Crystal record: Au4Si3 (R-3m)

Au4Si3 was built from Au4C3 (R-3m; itself made from Al4C3 by substitution) by replacing C by Si.

VASP relaxed the cell in PBE+D3(BJ), with PBE PAW potentials (Si, Au), a 520 eV cutoff, Gaussian smearing of 0.1 eV.

Computing times, on virtual CPUs of a shared server
Method | k-points | One run
PBE+D3(BJ) (VASP) | 11×11×11 | 2.8 min on 8 CPUs
One run is the wall time to compute the 7-atom cell from scratch, at fixed geometry with those k-points, plus any analysis of its bands, orbitals and charges, which differs between methods.

The cell's proportions changed by 31% as it relaxed. The density of states is a broadened average over interpolated bands, and can be 20% or more from the value at the Fermi level itself.

data_Au4Si3
_symmetry_space_group_name_H-M 'R-3m'
_symmetry_Int_Tables_number 166
_cell_length_a 3.145
_cell_length_b 3.145
_cell_length_c 42.6
_cell_angle_alpha 90
_cell_angle_beta 90
_cell_angle_gamma 120
loop_
_atom_site_label
_atom_site_fract_x
_atom_site_fract_y
_atom_site_fract_z
Si1 0 0 0.2335
Si2 0 0 0
Au1 0 0 0.1398
Au2 0 0 0.2903

Formation energy (eV/atom): PBE+D3(BJ) gives 0.123
Volume per atom (Å³): PBE+D3(BJ) gives 17.38
Density of states at E_F (states/eV per atom): PBE+D3(BJ) gives 0.35

It has no band gap in PBE+D3(BJ), and the states at the Fermi level are mainly Au d and Si p.

In PBE+D3(BJ) it is unstable against its elements.